Computed properties of Pb3S2Te (C2/m)

This crystal was built from Pb3S2Te (C2/c) by rearranging the S and Te atoms into a pattern of space group C2/m.

HSE06: hybrid DFT (VASP), gave the structure
r2SCAN: meta-GGA DFT (VASP), relaxed for itself
PET-OMat-S: machine-learned potential, relaxed for itself
LAK: meta-GGA DFT (VASP), at the HSE06 geometry

Computing times, on virtual CPUs of a shared Intel Xeon server
Method | k-points | One run
HSE06 (VASP) | 2×2×2 | 6.1 min on 6 CPUs
r2SCAN (VASP) | 4×4×4 | 5.4 min on 2 CPUs
LAK (VASP) | 4×4×4 | 8 min on 2 CPUs
r2SCANh (VASP) | 3×3×2 | 2.5 min on 16 CPUs
PET-OMat-S | n/a | under 1 s on 1 CPU
One run is the wall time to compute the 12-atom cell from scratch, at fixed geometry with those k-points, plus any analysis of its bands, orbitals and charges, which differs between methods. Semilocal runs correct the energies, forces and stresses of HSE06 (VASP) for a coarse k-mesh, and a single run's time leaves them out.

Spin-orbit coupling is left out of the properties listed below, though the crystal holds Pb and Te. The formation energy's elemental references include the S8 molecule. The HSE06 k-mesh is coarse, which can put its gap about 0.05 eV off.

Band gap (eV): HSE06 gives 0.93, r2SCAN gives 0.78, LAK gives 1.06
Formation energy (eV/atom): HSE06 gives −0.493, r2SCAN gives −0.591, PET-OMat-S gives −0.480
Volume per atom (Å³): HSE06 gives 29.14, r2SCAN gives 29.30, PET-OMat-S gives 29.76
Bulk modulus (GPa): PET-OMat-S gives 46

In HSE06 the valence edge is mainly Pb s, S p and Te p; the conduction edge is mainly Pb p. PBEsol in the program VASP disagrees on the band gap, giving 0.29 eV. LDA in the program GPAW disagrees on the band gap, giving 0.34 eV.

At 0 K, PET-OMat-S finds it unstable, with imaginary vibration at the zone centre (down to 49i cm⁻¹).

{"space_group": "C2/m (No. 12)", "abc_angstrom": [7.529, 13.089, 7.538], "angles": [90, 109.69, 90], "sites": [["S", "2d", 0, 0.5, 0.5], ["S", "2a", 0, 0, 0], ["S", "4h", 0, 0.1763, 0.5], ["Te", "4g", 0, 0.3349, 0], ["Pb", "4i", 0.226, 0, 0.7466], ["Pb", "8j", 0.2517, 0.1594, 0.2726]]}